Relaxed structures: PdNi6

In PdNi6, one Pd atom in 5 was replaced by Cd or Au. All runs used one cell of 35 atoms, in which the atoms and the lattice relaxed.

PdNi6 (I4/mmm), spin-polarized, relaxed in r2SCAN:
{"group": "I4/mmm", "cell": {"a": 2.54, "c": 24.383}, "sites": [["Ni", "4e", 0, 0, 0.1469], ["Ni", "4e", 0, 0, 0.2844], ["Ni", "4e", 0, 0, 0.421], ["Pd", "2a", 0, 0, 0]]}

Cd substituting for Pd in PdNi6 (I4/mmm), 1 in 5, spin-polarized, relaxed in r2SCAN:
{"group": "I4/m", "cell": {"a": 5.697, "c": 24.438}, "sites": [["Cd", "2a", 0, 0, 0], ["Ni", "4e", 0, 0, 0.1467], ["Ni", "4e", 0, 0, 0.2842], ["Ni", "4e", 0, 0, 0.4205], ["Ni", "16i", 0.1001, 0.3002, 0.2158], ["Ni", "16i", 0.1015, 0.3045, 0.0804], ["Ni", "16i", 0.1024, 0.2989, 0.3521], ["Pd", "8h", 0.0972, 0.3004, 0.5]]}

Cd substituting for Pd in PdNi6 (I4/mmm), 1 in 5, spin-polarized, relaxed in PBEsol:
{"group": "I4/m", "cell": {"a": 5.668, "c": 24.291}, "sites": [["Cd", "2a", 0, 0, 0], ["Ni", "4e", 0, 0, 0.147], ["Ni", "4e", 0, 0, 0.2841], ["Ni", "4e", 0, 0, 0.4207], ["Ni", "16i", 0.1, 0.3001, 0.2157], ["Ni", "16i", 0.1016, 0.304, 0.0802], ["Ni", "16i", 0.1018, 0.2992, 0.3523], ["Pd", "8h", 0.0973, 0.3002, 0.5]]}

Au substituting for Pd in PdNi6 (I4/mmm), 1 in 5, spin-polarized, relaxed in r2SCAN:
{"group": "I4/m", "cell": {"a": 5.7, "c": 24.367}, "sites": [["Au", "2a", 0, 0, 0], ["Ni", "4e", 0, 0, 0.1471], ["Ni", "4e", 0, 0, 0.2843], ["Ni", "4e", 0, 0, 0.4204], ["Ni", "16i", 0.1002, 0.3, 0.2157], ["Ni", "16i", 0.1006, 0.2997, 0.3526], ["Ni", "16i", 0.101, 0.3022, 0.0799], ["Pd", "8h", 0.0957, 0.2992, 0.5]]}

Au substituting for Pd in PdNi6 (I4/mmm), 1 in 5, spin-polarized, relaxed in PBEsol:
{"group": "I4/m", "cell": {"a": 5.671, "c": 24.221}, "sites": [["Au", "2a", 0, 0, 0], ["Ni", "4e", 0, 0, 0.1472], ["Ni", "4e", 0, 0, 0.2843], ["Ni", "4e", 0, 0, 0.4206], ["Ni", "16i", 0.1001, 0.3, 0.2157], ["Ni", "16i", 0.1004, 0.2998, 0.3526], ["Ni", "16i", 0.101, 0.3019, 0.0797], ["Pd", "8h", 0.096, 0.2991, 0.5]]}
